Dy2Fe12P7 (P-6)

The starting structure is Materials Project mp-1190791.

Method
VASP relaxed the atoms and the lattice in PBE, with PBE PAW potentials (P, Fe_pv, Dy_3), a 520 eV cutoff, Gaussian smearing of 0.1 eV and 4×4×7 k-points along the computed cell's own vectors. The spins are collinear and spin–orbit coupling is left out, so no moment has an orbital part. An atom's moment is the part within a sphere round it, so the atoms' moments needn't add up to the cell's. In a test, such moments on V to Ni lay typically 0.2 to 0.4 μB from measured ordered moments. In a test, a search of spin orders like the one below ended with antiparallel spins for three in four known antiferromagnets, and with parallel ones for seven in eight ferromagnets.

Computing times, on virtual CPUs of a shared server
Method | k-points | Work | Runs | Total CPU time
PBE (VASP) | 4×4×7 | 1 cell of 21 atoms, relaxed | 4 | 14 h
A total includes any relaxation, mostly from another method's geometry, and further runs for band edges, spin states, other properties or references, whose cells and meshes can differ.

The 4f electrons of Dy are frozen in the core, as in Dy³⁺, so no computed moment includes theirs. By Hund's rules the free ion has 10 μB, from spin and orbit together, and a crystal's field can lower that. The PBE formation energy is against the pure elements, each relaxed by the same method, and has no fitted corrections. In a test on known compounds, such values lay typically 0.05 eV per atom from measured enthalpies, and over 0.18 in one case of ten. It doesn't show whether the crystal is stable against other compounds.

Results
Property | Method and value
Net spin moment of the 21-atom cell, without the 4f electrons of Dy | PBE gives 0.79 μB
Formation energy | PBE gives −0.733 eV/atom
Volume | PBE gives 12.03 Å³ per atom

In PBE the state given has antiparallel spins that don't cancel, and no gap or one of under 0.1 eV. Its spins started with sizes of 3 μB on Fe. The crystal was first relaxed from a start with parallel spins, and two other patterns of signs were then tried at that geometry. The first state is the one given. The nearest other had antiparallel spins that don't cancel, with a net moment of 0.46 μB for this cell, and lay 7 meV per atom of Fe above it. So small a difference leaves the true order open. The relaxation kept the symmetry of the atoms and their starting spins. Any distortions of under 0.02 Å were then averaged out.

Structure
The crystal is hexagonal (P-6). Its 21-atom cell in fractional coordinates:
a, b, c = 8.949, 8.949, 3.642 Å; α, β, γ = 90°, 90°, 120°
P 0.6308 0.0774 0
P 0.9226 0.5534 0
P 0.4466 0.3692 0
P 0.7343 0.7785 0.5
P 0.2215 0.9559 0.5
P 0.0441 0.2657 0.5
P 0.3333 0.6667 0
Fe 0.3887 0.0929 0
Fe 0.9071 0.2959 0
Fe 0.7041 0.6113 0
Fe 0.6078 0.822 0
Fe 0.178 0.7859 0
Fe 0.2141 0.3922 0
Fe 0.7654 0.0506 0.5
Fe 0.9494 0.7148 0.5
Fe 0.2852 0.2346 0.5
Fe 0.429 0.8813 0.5
Fe 0.1187 0.5477 0.5
Fe 0.4523 0.571 0.5
Dy 0 0 0
Dy 0.6667 0.3333 0.5

Spin moments in μB, without the 4f electrons of Dy, in the same order of atoms:
PBE: −0.01 −0.01 −0.01 −0.01 −0.01 −0.01 0.00 0.51 0.51 0.51 0.48 0.48 0.48 0.62 0.62 0.62 −1.37 −1.37 −1.37 −0.01 −0.02